Magnetic moments of Sr4Mg3NiF16 (Cm)

The starting structure is that of Ba3SrMg4F16 (Cm), with the Mg on one of its sites replaced by Ni, and Ba replaced by Sr.

Method
VASP relaxed the atoms and the lattice in PBE+U, with PBE PAW potentials (F, Mg, Ni_pv, Sr_sv), a 520 eV cutoff, Gaussian smearing of 0.05 eV, U = 6.2 eV on Ni d and 6×6×6 k-points along the computed cell's own vectors. r2SCAN was run once at that geometry, with no U, from the same starting spins. The spins are collinear and spin–orbit coupling is left out, so no moment has an orbital part. An atom's moment is the part within a sphere round it, so the atoms' moments needn't add up to the cell's. In a test, such moments on V to Ni lay typically 0.2 to 0.4 μB from measured ordered moments.

Computing times, on virtual CPUs of a shared Intel Xeon server
Method | k-points | Work | Runs | Total CPU time
PBE+U (VASP) | 6×6×6 | 1 cell of 24 atoms, relaxed | 2 | 5.6 h
r2SCAN (VASP) | 6×6×6 | 1 cell of 24 atoms, fixed geometry | 1 | 7.8 h
A total includes any relaxation, mostly from another method's geometry, and further runs for band edges, spin states, other properties or references, whose cells and meshes can differ.

The PBE+U formation energy is against the pure elements, each relaxed by the same method but with no U on Ni. It includes the fitted corrections of Wang et al. (2021) that the Materials Project uses: −0.462 eV for each F and −2.541 eV for each Ni. In a test on known compounds, such values lay typically 0.05 eV per atom from measured enthalpies, and over 0.18 in one case of ten. It doesn't show whether the crystal is stable against other compounds.

Structure
The crystal is monoclinic, Cm (No. 8), with a = 18.575 Å, b = 3.988 Å, c = 11.383 Å, β = 127.6°. These and the sites are of the conventional cell, and the computed one has 24 atoms.

Element | Site | Position | Spin moment in PBE+U (μB) | Spin moment in r2SCAN (μB)
F | 2a | 0.1602, 0, 0.7081 | 0.00 | 0.00
F | 2a | 0.1609, 0, 0.2109 | 0.02 | 0.04
F | 2a | 0.8414, 0, 0.1421 | 0.00 | 0.00
F | 2a | 0.8402, 0, 0.6402 | 0.00 | 0.00
F | 2a | 0.0340, 0, 0.7693 | 0.02 | 0.03
F | 2a | 0.0341, 0, 0.2725 | 0.00 | 0.00
F | 2a | 0.9650, 0, 0.9535 | 0.02 | 0.03
F | 2a | 0.9661, 0, 0.4551 | 0.00 | 0.00
F | 2a | 0.5862, 0, 0.9789 | 0.04 | 0.06
F | 2a | 0.5850, 0, 0.4793 | 0.00 | 0.00
F | 2a | 0.4150, 0, 0.0595 | 0.00 | 0.00
F | 2a | 0.4139, 0, 0.5583 | 0.00 | 0.00
F | 2a | 0.2029, 0, 0.0111 | 0.02 | 0.04
F | 2a | 0.2010, 0, 0.5114 | 0.00 | 0.00
F | 2a | 0.7988, 0, 0.8611 | 0.00 | 0.00
F | 2a | 0.7985, 0, 0.3599 | 0.00 | 0.00
Mg | 2a | 0.0833, 0, 0.4894 | 0.00 | 0.00
Mg | 2a | 0.9165, 0, 0.0735 | 0.00 | 0.00
Mg | 2a | 0.9154, 0, 0.5718 | 0.00 | 0.00
Ni | 2a | 0.0845, 0, 0.9892 | 1.85 | 1.77
Sr | 2a | 0.6583, 0, 0.3416 | 0.00 | 0.00
Sr | 2a | 0.3407, 0, 0.2744 | 0.00 | 0.00
Sr | 2a | 0.3403, 0, 0.7740 | 0.00 | 0.00
Sr | 2a | 0.6580, 0, 0.8400 | 0.00 | 0.00

Results
Property | Method and value
Net spin moment of the 24-atom cell | PBE+U gives 2.00 μB, r2SCAN gives 2.01 μB
Formation energy | PBE+U gives −3.841 eV/atom
Volume | PBE+U gives 13.92 Å³ per atom

In PBE+U the state given has parallel spins, and a gap at the computed k-points. Its spins started with sizes of 3 μB on Ni. The crystal was relaxed from a start with parallel spins. No other order was tried, so the true one is left open. The relaxation kept the symmetry of the atoms and their starting spins. Any distortions of under 0.02 Å were then averaged out.